Crystal record: Sr2MgS2I2 (I4/mmm)

Sr2MgS2I2 was built from Ba2MgS2I2 (I4/mmm) by replacing Ba by Sr.

HSE06: hybrid DFT (VASP), gave the structure
r2SCAN: meta-GGA DFT (VASP), relaxed for itself
MACE-MPA-0: machine-learned potential, relaxed for itself
MS2: meta-GGA DFT (GPAW), relaxed for itself

Computing times, on virtual CPUs of a shared Intel Xeon server
Method | k-points | One run
HSE06 (VASP) | 3×3×3 | not given
r2SCAN (VASP) | 5×5×5 | not given
MS2 (GPAW) | 5×5×5 | 9.2 min on 6 CPUs
MACE-MPA-0 | n/a | under 1 s on 1 CPU
One run is the wall time to compute the 7-atom cell from scratch, at fixed geometry with those k-points, plus any analysis of its bands, orbitals and charges, which differs between methods. Semilocal runs correct the energies, forces and stresses of HSE06 (VASP) for a coarse k-mesh, and a single run's time leaves them out.

Spin-orbit coupling is left out of the properties listed below, though the crystal holds I. The formation energy's elemental references include the I2 molecule and the S8 molecule. The HSE06 k-mesh is coarse, which can put its gap about 0.05 eV off.

The crystal is tetragonal, I4/mmm (No. 139), with a = 4.916 Å, c = 17.105 Å. Its sites are Mg 2a (0, 0, 0); S 4c (0, 1/2, 0); I 4e (0, 0, 0.1842); Sr 4e (0, 0, 0.3914). Mg has 2 I at 3.15 and 4 S at 2.46 Å.

Band gap (eV): HSE06 gives 3.17, r2SCAN gives 2.73, MS2 gives 2.68
Formation energy (eV/atom): HSE06 gives −1.879, r2SCAN gives −2.027, MACE-MPA-0 gives −1.755, MS2 gives −1.910
Volume per atom (Å³): HSE06 gives 29.53, r2SCAN gives 29.63, MACE-MPA-0 gives 29.90, MS2 gives 29.46
Bulk modulus (GPa): HSE06 gives 36, r2SCAN gives 37, MACE-MPA-0 gives 36
Harmonic-mean electron mass (m_e): r2SCAN gives 0.425
Harmonic-mean hole mass (m_e): r2SCAN gives 0.76
Shear modulus (GPa): HSE06 gives 18, r2SCAN gives 20, MACE-MPA-0 gives 17

In HSE06 the gap is indirect. Hartree-Fock in the program VASP has no result, as it failed a test of convergence.

At 0 K, PBEsol in the program VASP finds no imaginary vibration at the zone centre, though MACE-MPA-0 finds a vibration that is very soft or unstable.